Crystal record: GaSc2Al2N5 (C2)

GaSc2Al2N5 was derived from GaAl4N5 (I-4; itself made from AlN by substitution) by replacing 50% of the Al by Sc in an ordered pattern.

How was it computed?
We optimised the atoms and lattice with plane-wave HSE06, keeping the symmetry. We then ran r2SCAN+SOC on the result. For comparison we relaxed it with r2SCAN.

Computing times, on virtual CPUs of a shared Intel Xeon server
Method | k-points | One run
HSE06 | 4×4×4 | 2.9 min on 1 CPU
r2SCAN | 7×7×7 | 3.3 min on 1 CPU
r2SCAN+SOC | 7×7×7 | 4.9 min on 8 CPUs
HISS | 4×4×4 | 2.1 min on 1 CPU
One run is the wall time to compute the 10-atom cell from scratch, at fixed geometry with those k-points, plus any analysis of its bands, orbitals and charges, which differs between methods. Semilocal runs correct the energies, forces and stresses of HSE06 and HISS for a coarse k-mesh, and a single run's time leaves them out.

The HSE06 k-mesh is coarse, which can put its gap about 0.05 eV off.

Where are the atoms?
The crystal is monoclinic (C2). Its primitive cell in JSON:
{"lattice_angstrom": [[-3.6232, 3.6022, 2.3015], [3.6232, -3.6022, 2.3015], [3.6469, 3.6258, -2.3015]], "species": ["N", "N", "N", "N", "N", "Al", "Al", "Sc", "Sc", "Ga"], "fractional": [[0.7908, 0.2908, 0.5], [0.3528, 0.0409, 0.9217], [0.9459, 0.8273, 0.2858], [0.5416, 0.6601, 0.7142], [0.1192, 0.431, 0.0783], [0.2, 0.6044, 0.8048], [0.7995, 0.3952, 0.1952], [0.4081, 0.2032, 0.6082], [0.595, 0.7999, 0.3918], [0.9972, 0.9972, 0.0]]}

What is known of its stability?
At 0 K, HSE06 finds no imaginary vibration at the zone centre. Its HSE06 energy of mixing from GaAl4N5 and GaSc4N5 in the I-4 structure is +46 meV/atom.

What does the calculation predict?
Method | Band gap (eV) | Formation energy (eV/atom) | Volume per atom (Å³) | Harmonic-mean electron mass (m_e)
HSE06 | 4.00 | −1.338 | 12.09 | n/a
r2SCAN | 3.22 | −1.448 | 12.12 | 1.228
r2SCAN+SOC | 3.24 | n/a | n/a | n/a

In HSE06 the gap is direct.